Relaxed structures from a DFT study of As on N's site in AlN (P63mc)

They can include metastable forms and reference structures, such as a clean host or a free molecule. Learned potentials proposed many of the starting structures, and made any amorphous part.

A periodic cell (Al32AsN31), relaxed in r2SCAN:
64
Lattice="7.7677 2.6908 -4.9791 -1.5535 8.0724 -4.9791 7.7677 2.6908 4.9791" pbc="T T T"
N 4.611 9.811 -8.044
N 7.832 9.795 -8.046
Al 6.216 8.99 -7.461
N 7.761 6.338 -5.671
N 3.112 8.953 -5.557
N 6.218 8.981 -5.568
N 9.339 8.96 -5.56
N 10.893 11.653 -5.56
N 4.667 6.276 -5.543
Al 7.765 4.488 -5.374
Al 0.017 7.191 -4.971
Al 3.117 7.171 -4.951
Al 6.224 7.182 -4.978
Al 9.299 7.168 -4.967
Al 4.659 9.835 -4.952
Al 7.781 9.827 -4.95
Al 10.881 9.865 -4.971
Al 12.426 12.582 -4.966
N 1.562 4.473 -3.082
N 4.572 4.471 -3.067
As 7.775 4.483 -3.111
N 10.97 4.467 -3.067
N 3.125 7.168 -3.058
N 9.346 7.249 -3.065
N 12.388 7.201 -3.072
N 6.184 7.261 -3.067
N 7.779 9.845 -3.073
N 4.677 9.868 -3.082
N 10.88 9.865 -3.076
N 13.942 9.891 -3.072
Al 3.055 3.57 -2.464
Al 1.6 6.229 -2.472
Al 4.681 6.268 -2.484
Al 10.859 6.269 -2.481
Al 3.175 8.958 -2.472
Al 6.206 9.025 -2.464
Al 9.351 9.007 -2.47
Al 12.42 8.976 -2.465
Al 10.858 11.617 -2.47
Al 9.58 3.44 -2.36
Al 5.966 3.451 -2.362
Al 7.764 6.564 -2.362
N 1.603 0.87 -0.694
N 13.928 6.257 -0.692
N 3.084 3.573 -0.565
N 4.666 6.278 -0.587
N 10.868 6.271 -0.588
N 6.216 8.999 -0.566
N 9.339 8.976 -0.578
N 6.152 3.562 -0.494
N 9.379 3.556 -0.492
N 7.76 6.348 -0.494
Al 7.764 4.489 -0.055
Al 3.104 1.774 0.008
Al 4.614 4.5 0.036
Al 10.916 4.495 0.029
Al 6.179 7.211 0.036
Al 9.35 7.196 0.027
Al 12.429 7.166 0.001
N 7.759 4.491 1.905
N 10.9 4.489 1.907
Al 6.164 3.585 2.41
Al 9.351 3.572 2.409
Al 7.747 6.325 2.41

A periodic cell (Al32AsN31, charge +2, atomic moments summing to 1.3 μB), relaxed in r2SCAN:
64
Lattice="7.7677 2.6908 -4.9791 -1.5535 8.0724 -4.9791 7.7677 2.6908 4.9791" pbc="T T T"
N 7.825 9.796 -8.043
N 4.65 9.866 -8.04
Al 6.227 8.987 -7.446
Al 7.776 4.481 -5.708
N 7.761 6.331 -5.628
N 3.121 8.962 -5.564
N 6.22 8.977 -5.562
N 9.336 8.959 -5.558
N 10.893 11.654 -5.557
N 4.667 6.276 -5.543
Al 4.647 4.49 -4.969
Al 0.022 7.167 -4.967
Al 3.115 7.173 -4.959
Al 6.204 7.186 -4.969
Al 9.315 7.172 -4.97
Al 4.668 9.831 -4.957
Al 7.779 9.819 -4.956
Al 10.877 9.866 -4.971
Al 12.43 12.566 -4.97
As 7.803 4.465 -3.24
N 1.554 4.475 -3.083
N 4.567 4.49 -3.063
N 10.968 4.474 -3.064
N 3.111 7.176 -3.065
N 9.318 7.188 -3.061
N 12.386 7.2 -3.068
N 6.164 7.255 -3.063
N 7.784 9.835 -3.074
N 4.671 9.873 -3.083
N 10.883 9.864 -3.076
N 13.942 9.894 -3.068
Al 3.048 3.571 -2.464
Al 1.604 6.232 -2.471
Al 4.65 6.286 -2.474
Al 10.868 6.263 -2.467
Al 3.174 8.952 -2.471
Al 6.201 9.032 -2.464
Al 9.354 8.995 -2.47
Al 12.419 8.977 -2.457
Al 10.871 11.622 -2.47
Al 9.635 3.41 -2.355
Al 5.891 3.466 -2.332
Al 7.714 6.622 -2.331
N 1.615 0.864 -0.664
N 3.093 3.575 -0.568
N 4.659 6.281 -0.583
N 10.872 6.272 -0.583
N 13.934 6.26 -0.649
N 6.22 8.991 -0.568
N 9.336 8.963 -0.586
N 6.19 3.59 -0.502
N 9.349 3.573 -0.502
N 7.755 6.3 -0.502
Al 3.127 1.783 0.012
Al 4.609 4.516 0.038
Al 7.772 4.484 0.035
Al 10.922 4.501 0.024
Al 6.163 7.207 0.039
Al 9.357 7.189 0.022
N 10.911 4.489 1.905
N 7.766 4.487 2.038
Al 9.409 3.538 2.411
Al 6.12 3.563 2.418
Al 7.744 6.375 2.418

A periodic cell (Al32AsN31, charge +4), relaxed in r2SCAN:
64
Lattice="7.7677 2.6908 -4.9791 -1.5535 8.0724 -4.9791 7.7677 2.6908 4.9791" pbc="T T T"
N 7.779 9.838 -8.054
N 4.682 9.895 -8.041
Al 6.215 8.995 -7.416
N 3.125 8.942 -5.577
N 10.891 11.64 -5.557
N 4.651 6.263 -5.518
N 9.308 8.947 -5.543
N 6.215 8.955 -5.547
N 7.755 6.155 -5.318
Al 4.667 4.487 -4.952
Al 3.096 7.16 -4.961
Al 9.374 7.181 -5.026
Al 4.654 9.833 -4.975
Al 7.751 9.823 -4.976
Al 10.86 9.862 -4.964
Al 12.425 12.558 -4.963
Al 6.133 7.198 -4.9
As 8.154 5.231 -3.561
N 4.639 4.504 -3.053
N 10.971 4.462 -3.069
N 9.206 6.961 -3.051
N 3.069 7.159 -3.067
N 12.355 7.201 -3.07
N 7.77 9.809 -3.101
N 10.86 9.836 -3.069
N 4.625 9.897 -3.103
N 1.564 4.468 -3.004
N 6.069 7.325 -3.016
N 13.93 9.885 -2.977
Al 3.106 3.557 -2.46
Al 1.57 6.253 -2.459
Al 3.169 8.928 -2.471
Al 9.324 9.01 -2.464
Al 6.143 9.089 -2.469
Al 10.89 11.631 -2.478
Al 9.608 3.439 -2.417
Al 5.989 3.502 -2.368
Al 10.901 6.218 -2.43
Al 4.607 6.298 -2.447
Al 12.39 8.961 -2.415
Al 7.521 6.804 -2.075
Al 0.036 1.643 -0.898
N 1.649 0.807 -0.713
N 3.111 3.552 -0.568
N 9.312 3.593 -0.578
N 4.641 6.276 -0.556
N 10.878 6.272 -0.56
N 13.949 6.251 -0.624
N 9.315 8.909 -0.598
N 6.214 8.964 -0.569
N 6.22 3.602 -0.54
N 7.723 6.311 -0.336
Al 3.136 1.751 -0.007
Al 4.623 4.504 0.028
Al 7.764 4.462 0.048
Al 10.922 4.49 0.001
Al 7.777 9.837 0
Al 6.089 7.22 0.135
Al 9.379 7.174 0.08
N 10.931 4.489 1.873
N 7.769 4.451 2.077
Al 7.742 6.327 2.269
Al 9.482 3.501 2.39
Al 6.059 3.55 2.434

A periodic cell (Al32AsN31, charge +4, atomic moments summing to 1.3 μB), relaxed in r2SCAN:
64
Lattice="7.7677 2.6908 -4.9791 -1.5535 8.0724 -4.9791 7.7677 2.6908 4.9791" pbc="T T T"
N 4.641 9.83 -8.045
N 7.803 9.812 -7.937
Al 3.083 8.924 -7.418
Al 6.192 8.955 -7.424
Al 8.212 11.405 -7.088
N 4.65 6.285 -5.559
N 7.758 6.331 -5.649
N 6.188 8.947 -5.55
N 9.336 8.96 -5.554
N 10.89 11.652 -5.554
N 3.06 8.973 -5.532
Al 4.665 4.517 -4.976
Al 6.189 7.156 -4.975
Al 9.323 7.169 -4.973
Al 4.647 9.821 -4.967
Al 12.434 12.559 -4.973
Al -0.017 7.143 -4.873
Al 3.105 7.176 -4.949
Al 7.754 9.702 -4.932
Al 10.88 9.863 -4.949
As 8.12 4.279 -3.561
N 1.579 4.481 -3.097
N 4.644 4.48 -3.069
N 3.122 7.167 -3.057
N 6.209 7.192 -3.068
N 9.343 7.21 -3.066
N 12.387 7.195 -3.099
N 4.677 9.846 -3.097
N 10.872 9.868 -3.06
N 13.945 9.893 -3.098
N 10.94 4.481 -2.959
N 7.769 9.822 -3.049
Al -0.014 3.751 -2.584
Al 1.635 6.218 -2.457
Al 4.668 6.274 -2.471
Al 3.199 8.93 -2.457
Al 12.417 8.976 -2.476
Al 5.958 3.428 -2.386
Al 3.079 3.582 -2.45
Al 10.877 6.305 -2.445
Al 7.778 6.579 -2.386
Al 6.205 8.997 -2.45
Al 9.348 9.013 -2.439
Al -0.053 1.825 -0.991
N 13.932 6.261 -0.669
N 3.09 3.569 -0.561
N 6.206 3.584 -0.559
N 4.653 6.283 -0.59
N 7.767 6.287 -0.559
N 10.881 6.312 -0.571
N 6.222 8.993 -0.561
N 9.294 9.008 -0.552
N 9.349 3.572 -0.3
N 1.371 1.002 -0.123
Al 4.612 4.519 0.008
Al 7.7 4.523 0.001
Al 11.01 4.578 0.047
Al 6.161 7.2 0.008
Al 9.354 7.21 0.012
Al 3.126 1.824 0.106
Al 9.373 3.558 1.828
N 10.915 4.506 1.93
N 7.747 4.497 2.033
Al 6.065 3.519 2.394

A periodic cell (Al32AsN31, charge -2), relaxed in r2SCAN:
64
Lattice="7.7677 2.6908 -4.9791 -1.5535 8.0724 -4.9791 7.7677 2.6908 4.9791" pbc="T T T"
N 7.731 9.708 -8.151
N 4.621 9.81 -8.022
Al 6.207 8.975 -7.462
Al 8.282 11.366 -7.271
N 7.769 6.317 -5.651
N 4.703 6.256 -5.584
N 3.114 8.942 -5.59
N 6.213 8.973 -5.555
N 9.337 8.894 -5.465
N 10.95 11.687 -5.465
Al 7.783 4.478 -5.318
Al 3.15 7.152 -4.997
Al 6.239 7.172 -4.978
Al 10.858 9.878 -4.984
Al 9.311 7.132 -4.944
Al 4.634 9.818 -4.919
Al 7.792 9.834 -4.949
Al 12.463 12.591 -4.943
N 10.996 4.599 -3.172
N 3.273 7.082 -3.169
N 4.632 4.441 -3.074
N 1.572 4.552 -3.051
N 6.239 7.224 -3.074
N 12.4 7.211 -3.072
N 4.613 9.82 -3.051
N 7.755 9.838 -3.064
N 10.881 9.864 -3.077
N 13.939 9.876 -3.073
As 7.923 4.396 -3.037
N 9.352 7.241 -3.044
Al 3.061 3.612 -2.486
Al 4.735 6.237 -2.501
Al 10.868 6.285 -2.482
Al 6.171 8.999 -2.486
Al 9.34 9.005 -2.494
Al 12.427 8.972 -2.483
Al 10.855 11.629 -2.494
Al 6.029 3.451 -2.354
Al 1.617 6.466 -2.411
Al 7.796 6.509 -2.354
Al 2.979 8.824 -2.411
N 1.606 0.869 -0.722
N 13.95 6.261 -0.671
N 3.092 3.59 -0.607
N 4.669 6.276 -0.594
N 10.872 6.28 -0.576
N 6.207 8.984 -0.608
N 9.35 8.981 -0.611
N 6.143 3.555 -0.476
N 7.762 6.358 -0.476
N 9.33 3.584 -0.384
Al 3.113 1.792 -0.028
Al 4.606 4.494 0.037
Al 7.746 4.499 -0.02
Al 10.916 4.481 0.029
Al 6.18 7.221 0.037
Al 12.445 7.159 0.001
Al 7.773 9.865 -0.028
Al 9.351 7.226 0.06
N 7.729 4.509 1.931
N 10.894 4.513 1.915
Al 6.151 3.55 2.426
Al 9.332 3.583 2.374
Al 7.77 6.354 2.426

A periodic cell (Al32AsN31, charge -1, atomic moments summing to 0.4 μB), relaxed in r2SCAN:
64
Lattice="7.7677 2.6908 -4.9791 -1.5535 8.0724 -4.9791 7.7677 2.6908 4.9791" pbc="T T T"
N 7.776 9.737 -8.107
N 4.617 9.808 -8.036
Al 6.212 8.979 -7.46
Al 8.213 11.405 -7.286
N 7.767 6.325 -5.657
N 4.687 6.265 -5.561
N 3.116 8.945 -5.574
N 6.218 8.977 -5.559
N 9.341 8.928 -5.513
N 10.922 11.666 -5.513
Al 7.778 4.481 -5.333
Al 3.136 7.161 -4.972
Al 6.234 7.176 -4.978
Al 9.309 7.15 -4.957
Al 10.875 9.867 -4.973
Al 12.446 12.583 -4.956
Al 4.648 9.825 -4.934
Al 7.788 9.829 -4.942
As 7.889 4.416 -3.056
N 1.572 4.517 -3.063
N 4.61 4.456 -3.071
N 10.993 4.545 -3.128
N 3.201 7.123 -3.111
N 6.216 7.236 -3.071
N 9.352 7.245 -3.057
N 12.399 7.206 -3.07
N 4.644 9.838 -3.063
N 7.768 9.839 -3.063
N 10.883 9.864 -3.074
N 13.944 9.879 -3.07
Al 3.064 3.592 -2.473
Al 4.71 6.252 -2.491
Al 10.867 6.279 -2.481
Al 6.191 9.007 -2.473
Al 9.348 9.004 -2.48
Al 12.427 8.973 -2.472
Al 10.86 11.623 -2.479
Al 6.01 3.453 -2.362
Al 1.605 6.339 -2.443
Al 7.785 6.526 -2.362
Al 3.082 8.898 -2.443
N 1.607 0.867 -0.708
N 13.943 6.259 -0.677
N 3.092 3.582 -0.586
N 4.671 6.275 -0.588
N 10.872 6.274 -0.58
N 6.213 8.987 -0.586
N 9.349 8.977 -0.595
N 6.151 3.556 -0.486
N 7.766 6.351 -0.485
N 9.358 3.568 -0.427
Al 3.111 1.783 -0.012
Al 4.615 4.495 0.038
Al 7.759 4.491 -0.041
Al 10.919 4.488 0.037
Al 6.185 7.212 0.038
Al 9.352 7.21 0.045
Al 12.44 7.161 0.001
Al 7.78 9.87 -0.012
N 7.746 4.499 1.914
N 10.9 4.501 1.916
Al 6.164 3.566 2.421
Al 9.341 3.578 2.393
Al 7.763 6.336 2.421

A periodic cell (Al32AsN31, charge +1, atomic moments summing to 0.7 μB), relaxed in r2SCAN:
64
Lattice="7.7677 2.6908 -4.9791 -1.5535 8.0724 -4.9791 7.7677 2.6908 4.9791" pbc="T T T"
N 7.829 9.795 -8.047
N 4.647 9.868 -8.045
Al 6.227 8.993 -7.452
N 7.76 6.345 -5.676
N 3.119 8.958 -5.562
N 6.22 8.979 -5.565
N 9.34 8.955 -5.556
N 10.899 11.655 -5.555
Al 7.781 4.487 -5.495
N 4.667 6.277 -5.538
Al 0.022 7.187 -4.975
Al 3.115 7.172 -4.957
Al 6.22 7.18 -4.982
Al 9.3 7.16 -4.98
Al 4.665 9.83 -4.951
Al 10.879 9.866 -4.975
Al 12.434 12.588 -4.979
Al 7.782 9.817 -4.947
As 7.805 4.46 -3.195
N 1.56 4.475 -3.087
N 4.57 4.486 -3.069
N 10.966 4.468 -3.067
N 3.114 7.173 -3.062
N 9.315 7.189 -3.066
N 12.374 7.206 -3.065
N 6.167 7.256 -3.071
N 7.78 9.828 -3.073
N 4.673 9.869 -3.083
N 10.88 9.865 -3.078
N 13.929 9.901 -3.069
Al 3.05 3.57 -2.462
Al 1.602 6.226 -2.472
Al 4.66 6.279 -2.482
Al 10.862 6.257 -2.472
Al 3.177 8.955 -2.47
Al 6.201 9.031 -2.462
Al 9.347 8.995 -2.469
Al 12.417 8.978 -2.455
Al 10.867 11.628 -2.469
Al 9.62 3.415 -2.33
Al 5.913 3.479 -2.312
Al 7.712 6.6 -2.321
N 1.622 0.859 -0.707
N 13.929 6.259 -0.691
N 3.09 3.572 -0.565
N 4.661 6.279 -0.589
N 10.873 6.271 -0.585
N 6.221 8.994 -0.566
N 9.339 8.966 -0.584
N 6.164 3.577 -0.476
N 9.375 3.558 -0.475
N 7.754 6.326 -0.485
Al 3.109 1.771 0.004
Al 4.605 4.512 0.046
Al 7.773 4.482 -0.013
Al 10.927 4.499 0.032
Al 6.164 7.211 0.042
Al 9.357 7.19 0.024
Al 12.431 7.171 0
N 7.765 4.489 1.943
N 10.916 4.495 1.906
Al 6.15 3.584 2.403
Al 9.376 3.558 2.396
Al 7.741 6.342 2.401

A periodic cell (Al32AsN31, charge +3, atomic moments summing to 0.6 μB), relaxed in r2SCAN:
64
Lattice="7.7677 2.6908 -4.9791 -1.5535 8.0724 -4.9791 7.7677 2.6908 4.9791" pbc="T T T"
N 4.649 9.835 -8.048
N 7.836 9.767 -7.925
Al 3.087 8.928 -7.422
Al 6.211 8.957 -7.432
Al 7.684 4.532 -5.875
N 7.75 6.363 -5.675
N 4.651 6.285 -5.562
N 6.189 8.955 -5.557
N 9.353 8.949 -5.545
N 3.057 8.973 -5.536
N 10.908 11.642 -5.545
Al 4.658 4.509 -4.98
Al 6.192 7.165 -4.98
Al 9.316 7.16 -4.977
Al 7.767 9.713 -4.953
Al 4.647 9.826 -4.973
Al 12.439 12.569 -4.978
Al 3.104 7.177 -4.949
Al 10.887 9.859 -4.948
Al -0.015 7.153 -4.843
As 8.074 4.308 -3.436
N 1.585 4.47 -3.105
N 4.621 4.479 -3.071
N 3.129 7.163 -3.059
N 6.2 7.211 -3.071
N 9.342 7.201 -3.068
N 12.387 7.199 -3.109
N 4.689 9.847 -3.105
N 7.778 9.822 -3.059
N 10.875 9.866 -3.057
N 13.942 9.89 -3.108
N 10.996 4.476 -2.946
Al -0.014 3.744 -2.582
Al 3.074 3.57 -2.453
Al 1.639 6.21 -2.453
Al 4.669 6.274 -2.48
Al 10.884 6.288 -2.452
Al 3.21 8.93 -2.453
Al 6.214 9.007 -2.454
Al 12.422 8.973 -2.48
Al 5.97 3.452 -2.41
Al 7.763 6.557 -2.41
Al 9.347 9.007 -2.443
Al 9.701 3.369 -2.172
N 13.899 6.251 -0.697
N 3.088 3.558 -0.562
N 6.203 3.588 -0.569
N 4.658 6.28 -0.597
N 7.762 6.287 -0.568
N 10.874 6.307 -0.577
N 6.23 9 -0.562
N 9.292 9.011 -0.557
N 9.359 3.566 -0.299
N 1.346 1.016 -0.055
Al 4.611 4.514 0.002
Al 7.708 4.518 -0.007
Al 11.008 4.561 0.026
Al 6.164 7.203 0.002
Al 9.35 7.207 0.007
Al 3.119 1.817 0.136
Al 9.366 3.562 1.827
N 10.919 4.498 1.92
N 7.747 4.497 2.045
Al 6.071 3.521 2.397

A periodic cell (Al32AsN31, charge +3, atomic moments summing to 2 μB), relaxed in r2SCAN:
64
Lattice="7.7677 2.6908 -4.9791 -1.5535 8.0724 -4.9791 7.7677 2.6908 4.9791" pbc="T T T"
N 4.648 9.848 -8.044
N 7.795 9.829 -8.041
Al 6.213 8.982 -7.438
N 7.765 6.332 -5.633
N 3.114 8.965 -5.558
N 6.218 8.97 -5.553
N 9.328 8.966 -5.559
N 10.883 11.658 -5.559
N 4.666 6.277 -5.54
Al 4.657 4.493 -4.974
Al 0.012 7.167 -4.972
Al 3.114 7.173 -4.959
Al 6.206 7.178 -4.974
Al 9.32 7.176 -4.974
Al 4.666 9.821 -4.953
Al 10.873 9.869 -4.973
Al 12.429 12.56 -4.974
Al 7.771 9.81 -4.943
As 7.781 4.48 -3.395
N 1.565 4.488 -3.081
N 4.615 4.486 -3.063
N 10.923 4.482 -3.062
N 3.112 7.174 -3.065
N 6.191 7.217 -3.063
N 9.332 7.198 -3.065
N 12.38 7.199 -3.068
N 7.78 9.827 -3.064
N 4.665 9.857 -3.081
N 10.884 9.863 -3.079
N 13.939 9.899 -3.068
Al 3.061 3.579 -2.459
Al 1.602 6.245 -2.468
Al 4.656 6.283 -2.468
Al 10.865 6.276 -2.459
Al 3.162 8.946 -2.468
Al 6.199 9.017 -2.459
Al 9.359 9 -2.464
Al 12.42 8.976 -2.455
Al 10.869 11.615 -2.464
Al 5.9 3.42 -2.303
Al 9.65 3.4 -2.295
Al 7.758 6.638 -2.303
Al 0.003 1.794 -0.829
N 1.606 0.868 -0.653
N 13.936 6.256 -0.654
N 3.098 3.579 -0.569
N 4.656 6.283 -0.582
N 10.878 6.277 -0.574
N 6.218 8.984 -0.569
N 9.33 8.967 -0.579
N 6.198 3.588 -0.485
N 9.337 3.58 -0.478
N 7.761 6.295 -0.485
Al 3.121 1.79 0.007
Al 4.609 4.52 0.037
Al 10.927 4.512 0.035
Al 6.159 7.205 0.037
Al 9.365 7.195 0.026
Al 7.766 4.488 0.051
N 10.917 4.496 1.914
N 7.765 4.488 2.052
Al 9.418 3.534 2.396
Al 6.106 3.552 2.4
Al 7.747 6.393 2.399

A periodic cell (Al32AsN31, charge +6), relaxed in r2SCAN:
64
Lattice="7.7677 2.6908 -4.9791 -1.5535 8.0724 -4.9791 7.7677 2.6908 4.9791" pbc="T T T"
N 4.604 9.876 -8.073
N 7.757 10.004 -8.001
Al 3.066 8.953 -7.415
Al 6.139 8.976 -7.448
Al 9.298 10.772 -6.479
N 9.276 9.085 -5.651
N 10.75 11.641 -5.651
N 7.725 6.333 -5.572
N 6.16 8.971 -5.579
Al 7.709 4.518 -5.476
N 4.603 6.313 -5.534
N 3.065 9.013 -5.505
Al 4.617 4.541 -4.975
Al 3.057 7.206 -4.979
Al 6.145 7.186 -4.975
Al 9.283 7.206 -4.993
Al 4.652 9.893 -5.011
Al 12.382 12.577 -4.993
Al 7.631 9.775 -4.876
Al 10.947 9.825 -4.86
N 1.505 4.394 -3.134
N 4.582 4.531 -3.073
N 6.135 7.222 -3.073
N 9.285 7.222 -3.094
N 12.377 7.185 -3.078
N 13.949 9.907 -3.077
N 4.712 9.954 -3.132
N 10.748 4.428 -3.026
N 2.972 7.254 -3.004
N 7.75 9.876 -3.042
N 10.856 9.878 -3.024
As 8.999 3.774 -2.679
Al 1.531 6.1 -2.694
Al 3.246 9.08 -2.687
Al 3.047 3.592 -2.455
Al 10.832 6.341 -2.47
Al 6.179 9.021 -2.454
Al 5.89 3.469 -2.401
Al 4.608 6.31 -2.444
Al 7.709 6.622 -2.401
Al 9.316 9.015 -2.434
Al 12.411 8.979 -2.447
N 9.35 3.571 -0.681
N 1.516 0.918 -0.574
N 3.065 3.625 -0.57
N 6.21 3.62 -0.608
N 4.644 6.289 -0.571
N 7.738 6.267 -0.608
N 10.848 6.325 -0.601
N 13.913 6.289 -0.594
N 6.16 8.989 -0.568
N 9.263 8.984 -0.523
Al 3.055 1.833 -0.042
Al 4.623 4.515 0.021
Al 7.716 4.515 0.034
Al 6.17 7.194 0.022
Al 9.295 7.169 -0.034
Al 7.708 9.893 -0.041
Al 10.884 4.648 0.1
N 10.859 4.495 1.935
N 7.748 4.496 1.957
Al 6.145 3.625 2.459
Al 9.325 3.586 2.477
Al 7.701 6.32 2.46

A periodic cell (Al32AsN31, charge +5, atomic moments summing to 0.4 μB), relaxed in r2SCAN:
64
Lattice="7.7677 2.6908 -4.9791 -1.5535 8.0724 -4.9791 7.7677 2.6908 4.9791" pbc="T T T"
N 4.613 9.91 -8.07
N 7.783 9.934 -8.009
Al 6.144 8.975 -7.458
Al 3.074 8.977 -7.414
Al 9.324 10.761 -6.49
N 7.712 6.349 -5.577
N 6.165 8.985 -5.586
N 9.285 9.076 -5.64
N 10.763 11.638 -5.64
N 4.596 6.316 -5.543
N 3.068 9.014 -5.507
Al 7.651 4.552 -5.205
Al 4.591 4.542 -4.977
Al 3.051 7.208 -4.981
Al 6.13 7.207 -4.977
Al 9.276 7.206 -4.988
Al 4.654 9.917 -5.034
Al 12.379 12.581 -4.988
Al 7.638 9.787 -4.862
Al 10.95 9.823 -4.853
N 1.495 4.373 -3.142
N 4.531 4.544 -3.082
N 9.26 7.195 -3.091
N 12.385 7.19 -3.085
N 6.098 7.259 -3.083
N 13.948 9.898 -3.085
N 4.728 9.972 -3.142
N 10.826 4.439 -3.031
N 2.965 7.258 -3.002
N 7.749 9.892 -3.02
N 10.846 9.883 -3.019
As 9.075 3.731 -2.693
Al 1.536 6.076 -2.687
Al 3.274 9.086 -2.686
Al 3.047 3.586 -2.45
Al 5.992 3.599 -2.494
Al 4.596 6.316 -2.455
Al 10.835 6.338 -2.479
Al 7.647 6.466 -2.494
Al 6.186 9.022 -2.45
Al 12.407 8.982 -2.456
Al 9.298 8.995 -2.434
N 9.39 3.548 -0.636
N 3.061 3.628 -0.564
N 6.212 3.63 -0.645
N 4.642 6.29 -0.578
N 7.731 6.259 -0.645
N 10.837 6.314 -0.607
N 13.892 6.292 -0.598
N 6.156 8.99 -0.564
N 1.476 0.942 -0.512
N 9.263 8.982 -0.527
Al 9.274 7.157 -0.055
Al 3.062 1.838 -0.036
Al 4.637 4.51 0.004
Al 7.727 4.508 0.004
Al 6.181 7.184 0.004
Al 7.706 9.885 -0.036
Al 10.879 4.638 0.117
N 7.747 4.497 1.901
N 10.844 4.488 1.959
Al 6.171 3.645 2.469
Al 9.284 3.61 2.514
Al 7.697 6.287 2.469

A periodic cell (Al32AsN31, charge +3, atomic moments summing to 0.6 μB), relaxed in r2SCAN:
64
Lattice="7.7677 2.6908 -4.9791 -1.5535 8.0724 -4.9791 7.7677 2.6908 4.9791" pbc="T T T"
N 7.792 9.831 -8.04
N 4.67 9.887 -8.039
Al 3.12 8.954 -7.45
Al 6.219 8.991 -7.43
N 6.227 8.939 -5.551
N 3.129 8.96 -5.567
N 10.878 11.642 -5.563
N 4.663 6.271 -5.522
N 9.313 8.928 -5.543
N 7.763 6.106 -5.258
Al 4.647 4.488 -4.962
Al 0.022 7.161 -4.965
Al 4.67 9.831 -4.975
Al 7.766 9.818 -4.971
Al 10.859 9.86 -4.958
Al 12.416 12.551 -4.964
Al 3.107 7.175 -4.947
Al 6.157 7.182 -4.878
Al 9.357 7.168 -4.895
As 7.796 4.804 -3.517
N 4.591 4.508 -3.056
N 10.936 4.493 -3.073
N 3.086 7.171 -3.055
N 12.37 7.209 -3.075
N 7.78 9.827 -3.096
N 4.641 9.876 -3.102
N 10.88 9.879 -3.064
N 1.544 4.469 -3.022
N 9.316 7.21 -3.001
N 6.13 7.296 -2.996
N 13.946 9.884 -3.012
Al 1.578 6.25 -2.451
Al 3.148 8.946 -2.475
Al 6.177 9.066 -2.455
Al 5.95 3.499 -2.378
Al 9.571 3.46 -2.426
Al 3.072 3.572 -2.45
Al 4.629 6.305 -2.442
Al 10.859 6.278 -2.447
Al 9.355 9.016 -2.447
Al 12.4 8.976 -2.432
Al 7.691 6.701 -2.228
Al 0.039 1.623 -0.891
N 1.669 0.816 -0.722
N 13.92 6.235 -0.66
N 3.096 3.569 -0.56
N 9.311 3.589 -0.567
N 4.647 6.285 -0.556
N 10.87 6.277 -0.566
N 6.215 8.993 -0.555
N 9.333 8.954 -0.561
N 6.215 3.602 -0.542
N 7.747 6.312 -0.419
Al 3.133 1.773 -0.004
Al 4.616 4.513 0.028
Al 7.766 4.481 0.031
Al 10.914 4.501 -0.003
Al 6.138 7.217 0.072
Al 9.367 7.194 0.056
N 10.929 4.504 1.874
N 7.767 4.457 2.077
Al 7.74 6.328 2.305
Al 6.059 3.542 2.408
Al 9.483 3.508 2.383
